Relaxed structures: Ta4VWMn2

Biaxial strain was applied to Ta4VWMn2 in the (001) plane. Positive strain is tensile. The atoms and the rest of the lattice relaxed, so that the only stress is the imposed one.

Ta4VWMn2 (P4/mmm), relaxed in r2SCAN (VASP):
{"group": "P4/mmm", "cell": {"a": 3.111, "c": 12.624}, "sites": [["Mn", "2h", 0.5, 0.5, 0.2481], ["Ta", "2g", 0, 0, 0.1282], ["Ta", "2g", 0, 0, 0.3677], ["V", "1c", 0.5, 0.5, 0], ["W", "1d", 0.5, 0.5, 0.5]]}

Ta4VWMn2 (P4/mmm), relaxed in PBEsol (GPAW):
{"group": "P4/mmm", "cell": {"a": 3.098, "c": 12.505}, "sites": [["Mn", "2h", 0.5, 0.5, 0.2477], ["Ta", "2g", 0, 0, 0.1273], ["Ta", "2g", 0, 0, 0.368], ["V", "1c", 0.5, 0.5, 0], ["W", "1d", 0.5, 0.5, 0.5]]}

Ta4VWMn2 (P4/mmm), relaxed in GAM (VASP):
{"group": "P4/mmm", "cell": {"a": 3.118, "c": 12.66}, "sites": [["Mn", "2h", 0.5, 0.5, 0.2482], ["Ta", "2g", 0, 0, 0.128], ["Ta", "2g", 0, 0, 0.3678], ["V", "1c", 0.5, 0.5, 0], ["W", "1d", 0.5, 0.5, 0.5]]}

Ta4VWMn2 (P4/mmm), +1% biaxial strain in the (001) plane, relaxed in r2SCAN (VASP):
{"group": "P4/mmm", "cell": {"a": 3.142, "c": 12.521}, "sites": [["Mn", "2h", 0.5, 0.5, 0.248], ["Ta", "2g", 0, 0, 0.128], ["Ta", "2g", 0, 0, 0.3683], ["V", "1c", 0.5, 0.5, 0], ["W", "1d", 0.5, 0.5, 0.5]]}

Ta4VWMn2 (P4/mmm), +1% biaxial strain in the (001) plane, relaxed in PBEsol (GPAW):
{"group": "P4/mmm", "cell": {"a": 3.129, "c": 12.401}, "sites": [["Mn", "2h", 0.5, 0.5, 0.2476], ["Ta", "2g", 0, 0, 0.1272], ["Ta", "2g", 0, 0, 0.3685], ["V", "1c", 0.5, 0.5, 0], ["W", "1d", 0.5, 0.5, 0.5]]}

Ta4VWMn2 (P4/mmm), +1% biaxial strain in the (001) plane, relaxed in GAM (VASP):
{"group": "P4/mmm", "cell": {"a": 3.15, "c": 12.558}, "sites": [["Mn", "2h", 0.5, 0.5, 0.2481], ["Ta", "2g", 0, 0, 0.1278], ["Ta", "2g", 0, 0, 0.3684], ["V", "1c", 0.5, 0.5, 0], ["W", "1d", 0.5, 0.5, 0.5]]}

Ta4VWMn2 (P4/mmm), +2% biaxial strain in the (001) plane, relaxed in r2SCAN (VASP):
{"group": "P4/mmm", "cell": {"a": 3.174, "c": 12.422}, "sites": [["Mn", "2h", 0.5, 0.5, 0.248], ["Ta", "2g", 0, 0, 0.1278], ["Ta", "2g", 0, 0, 0.3688], ["V", "1c", 0.5, 0.5, 0], ["W", "1d", 0.5, 0.5, 0.5]]}

Ta4VWMn2 (P4/mmm), +2% biaxial strain in the (001) plane, relaxed in PBEsol (GPAW):
{"group": "P4/mmm", "cell": {"a": 3.16, "c": 12.303}, "sites": [["Mn", "2h", 0.5, 0.5, 0.2476], ["Ta", "2g", 0, 0, 0.127], ["Ta", "2g", 0, 0, 0.369], ["V", "1c", 0.5, 0.5, 0], ["W", "1d", 0.5, 0.5, 0.5]]}

Ta4VWMn2 (P4/mmm), +2% biaxial strain in the (001) plane, relaxed in GAM (VASP):
{"group": "P4/mmm", "cell": {"a": 3.181, "c": 12.456}, "sites": [["Mn", "2h", 0.5, 0.5, 0.2479], ["Ta", "2g", 0, 0, 0.1275], ["Ta", "2g", 0, 0, 0.3689], ["V", "1c", 0.5, 0.5, 0], ["W", "1d", 0.5, 0.5, 0.5]]}

Ta4VWMn2 (P4/mmm), +3% biaxial strain in the (001) plane, relaxed in r2SCAN (VASP):
{"group": "P4/mmm", "cell": {"a": 3.205, "c": 12.323}, "sites": [["Mn", "2h", 0.5, 0.5, 0.2476], ["Ta", "2g", 0, 0, 0.1274], ["Ta", "2g", 0, 0, 0.3692], ["V", "1c", 0.5, 0.5, 0], ["W", "1d", 0.5, 0.5, 0.5]]}

Ta4VWMn2 (P4/mmm), +3% biaxial strain in the (001) plane, relaxed in PBEsol (GPAW):
{"group": "P4/mmm", "cell": {"a": 3.191, "c": 12.21}, "sites": [["Mn", "2h", 0.5, 0.5, 0.2474], ["Ta", "2g", 0, 0, 0.1267], ["Ta", "2g", 0, 0, 0.3693], ["V", "1c", 0.5, 0.5, 0], ["W", "1d", 0.5, 0.5, 0.5]]}

Ta4VWMn2 (P4/mmm), +3% biaxial strain in the (001) plane, relaxed in GAM (VASP):
{"group": "P4/mmm", "cell": {"a": 3.212, "c": 12.358}, "sites": [["Mn", "2h", 0.5, 0.5, 0.2476], ["Ta", "2g", 0, 0, 0.1271], ["Ta", "2g", 0, 0, 0.3695], ["V", "1c", 0.5, 0.5, 0], ["W", "1d", 0.5, 0.5, 0.5]]}

Ta4VWMn2 (P4/mmm), +3% biaxial strain in the (001) plane, other dimensions held, relaxed in r2SCAN (VASP):
{"group": "P4/mmm", "cell": {"a": 3.205, "c": 12.624}, "sites": [["Mn", "2h", 0.5, 0.5, 0.2484], ["Ta", "2g", 0, 0, 0.1286], ["Ta", "2g", 0, 0, 0.3694], ["V", "1c", 0.5, 0.5, 0], ["W", "1d", 0.5, 0.5, 0.5]]}

Ta4VWMn2 (P4/mmm), +3% biaxial strain in the (001) plane, other dimensions held, relaxed in PBEsol (GPAW):
{"group": "P4/mmm", "cell": {"a": 3.191, "c": 12.504}, "sites": [["Mn", "2h", 0.5, 0.5, 0.2479], ["Ta", "2g", 0, 0, 0.1276], ["Ta", "2g", 0, 0, 0.3695], ["V", "1c", 0.5, 0.5, 0], ["W", "1d", 0.5, 0.5, 0.5]]}

Ta4VWMn2 (P4/mmm), +3% biaxial strain in the (001) plane, other dimensions held, relaxed in GAM (VASP):
{"group": "P4/mmm", "cell": {"a": 3.212, "c": 12.657}, "sites": [["Mn", "2h", 0.5, 0.5, 0.2484], ["Ta", "2g", 0, 0, 0.1281], ["Ta", "2g", 0, 0, 0.3695], ["V", "1c", 0.5, 0.5, 0], ["W", "1d", 0.5, 0.5, 0.5]]}
